Relaxed structures: Nb3MoS8

A uniaxial stress strained Nb3MoS8 along [001]. Positive strain is tensile. Indices refer to the conventional cell of the ordered crystal (Pmm2). On the hexagonal axes of the simpler crystal in which Mo and Nb aren't told apart, [001] is of the type <10-10>. The atoms and the rest of the lattice relaxed, so that the only stress is the imposed one.

Nb3MoS8 (Pmm2), relaxed in rev-vdW-DF2 (VASP):
{"group": "Pmm2", "cell": {"a": 3.289, "b": 12.151, "c": 5.703}, "sites": [["Mo", "1b", 0, 0.5, 0.6654], ["Nb", "1a", 0, 0, 0.3318], ["Nb", "1c", 0.5, 0, 0.8317], ["Nb", "1d", 0.5, 0.5, 0.172], ["S", "2g", 0, 0.1299, 0.6655], ["S", "2g", 0, 0.3717, 0.3395], ["S", "2h", 0.5, 0.1297, 0.1652], ["S", "2h", 0.5, 0.3742, 0.8293]]}

Nb3MoS8 (Pmm2), -1% uniaxial strain along [001], relaxed in rev-vdW-DF2 (VASP):
{"group": "Pmm2", "cell": {"a": 3.299, "b": 12.168, "c": 5.646}, "sites": [["Mo", "1b", 0, 0.5, 0.6655], ["Nb", "1a", 0, 0, 0.3317], ["Nb", "1c", 0.5, 0, 0.8315], ["Nb", "1d", 0.5, 0.5, 0.172], ["S", "2g", 0, 0.13, 0.6665], ["S", "2g", 0, 0.3716, 0.3386], ["S", "2h", 0.5, 0.1298, 0.1661], ["S", "2h", 0.5, 0.374, 0.8285]]}

Nb3MoS8 (Pmm2), +1% uniaxial strain along [001], relaxed in rev-vdW-DF2 (VASP):
{"group": "Pmm2", "cell": {"a": 3.279, "b": 12.132, "c": 5.76}, "sites": [["Mo", "1b", 0, 0.5, 0.6654], ["Nb", "1a", 0, 0, 0.3316], ["Nb", "1c", 0.5, 0, 0.832], ["Nb", "1d", 0.5, 0.5, 0.1721], ["S", "2g", 0, 0.1297, 0.6645], ["S", "2g", 0, 0.3718, 0.3406], ["S", "2h", 0.5, 0.1296, 0.1642], ["S", "2h", 0.5, 0.3744, 0.8302]]}

Nb3MoS8 (Pmm2), +2% uniaxial strain along [001], relaxed in rev-vdW-DF2 (VASP):
{"group": "Pmm2", "cell": {"a": 3.27, "b": 12.112, "c": 5.817}, "sites": [["Mo", "1b", 0, 0.5, 0.6657], ["Nb", "1a", 0, 0, 0.3312], ["Nb", "1c", 0.5, 0, 0.832], ["Nb", "1d", 0.5, 0.5, 0.1724], ["S", "2g", 0, 0.1296, 0.6633], ["S", "2g", 0, 0.3719, 0.3418], ["S", "2h", 0.5, 0.1295, 0.1631], ["S", "2h", 0.5, 0.3745, 0.8312]]}

Nb3MoS8 (Pmm2), +2% uniaxial strain along [001], other dimensions held, relaxed in rev-vdW-DF2 (VASP):
{"group": "Pmm2", "cell": {"a": 3.289, "b": 12.148, "c": 5.817}, "sites": [["Mo", "1b", 0, 0.5, 0.665], ["Nb", "1a", 0, 0, 0.3321], ["Nb", "1c", 0.5, 0, 0.8326], ["Nb", "1d", 0.5, 0.5, 0.1716], ["S", "2g", 0, 0.129, 0.6644], ["S", "2g", 0, 0.3725, 0.3407], ["S", "2h", 0.5, 0.1289, 0.1642], ["S", "2h", 0.5, 0.3751, 0.83]]}
